Computed properties of YScTe4 (C2/m)

This crystal was derived from ScTe2 (Immm) by replacing 50% of the Sc by Y in an ordered pattern, then rearranging the Y and Sc atoms into a pattern of space group C2/m.

Structure relaxed by r2SCAN in the program VASP. Relaxed separately: PBEsol (GPAW) and the machine-learned potential PET-OMAD-S.

Computing times, on virtual CPUs of a shared Intel Xeon server
Method | k-points | One run
r2SCAN (VASP) | 6×5×6 | not given
r2SCAN (GPAW) | 6×5×6 | 9.8 min on 8 CPUs
PBEsol (GPAW) | 6×5×6 | 4.8 min on 8 CPUs
mBEEF (VASP) | 6×5×6 | not given
PET-OMAD-S | n/a | under 1 s on 1 CPU
One run is the wall time to compute the 12-atom cell from scratch, at fixed geometry with those k-points, plus any analysis of its bands, orbitals and charges, which differs between methods.

The density of states is a broadened average over interpolated bands, and can be 20% or more from the value at the Fermi level itself.

{"space_group": "C2/m (No. 12)", "abc_angstrom": [7.19, 14.189, 7.368], "angles": [90, 110.77, 90], "sites": [["Y", "4h", 0, 0.1369, 0.5], ["Sc", "4g", 0, 0.3622, 0], ["Te", "4i", 0.8678, 0, 0.1213], ["Te", "4i", 0.6165, 0, 0.3662], ["Te", "8j", 0.2433, 0.2127, 0.238]]}

Property | Method and value
Formation energy (eV/atom) | r2SCAN gives −1.253, PBEsol gives −1.119, PET-OMAD-S gives −1.121
Volume per atom (Å³) | r2SCAN gives 29.28, PBEsol gives 27.40, PET-OMAD-S gives 27.64
Bulk modulus (GPa) | PET-OMAD-S gives 50
Density of states within 0.4 eV of E_F (states/eV per atom) | r2SCAN gives 0.34, PBEsol gives 0.37

It has no band gap in r2SCAN, and the states at the Fermi level are mainly Te p.

At 0 K, PET-OMAD-S finds no imaginary vibration at the zone centre.